Relaxed structures: Ag2ClI

In Ag2ClI, every Ag atom was replaced by Li, Na, Cu or Au. Each began in the structure of Ag2ClI, and the atoms and the lattice relaxed within its symmetry.

Li2ClI (R-3m), relaxed in LDA (GPAW) (doubtful):
{"group": "R-3m", "cell": {"a": 3.867, "c": 18.654}, "sites": [["Cl", "3b", 0, 0, 0.5], ["I", "3a", 0, 0, 0], ["Li", "6c", 0, 0, 0.239]]}

Na2ClI (R-3m), relaxed in LDA (GPAW):
{"group": "R-3m", "cell": {"a": 4.163, "c": 20.323}, "sites": [["Cl", "3b", 0, 0, 0.5], ["I", "3a", 0, 0, 0], ["Na", "6c", 0, 0, 0.2391]]}

Na2ClI (R-3m), held on the lattice of Ag2ClI, relaxed in LDA (GPAW):
{"group": "R-3m", "cell": {"a": 4.064, "c": 18.84}, "sites": [["Cl", "3b", 0, 0, 0.5], ["I", "3a", 0, 0, 0], ["Na", "6c", 0, 0, 0.2377]]}
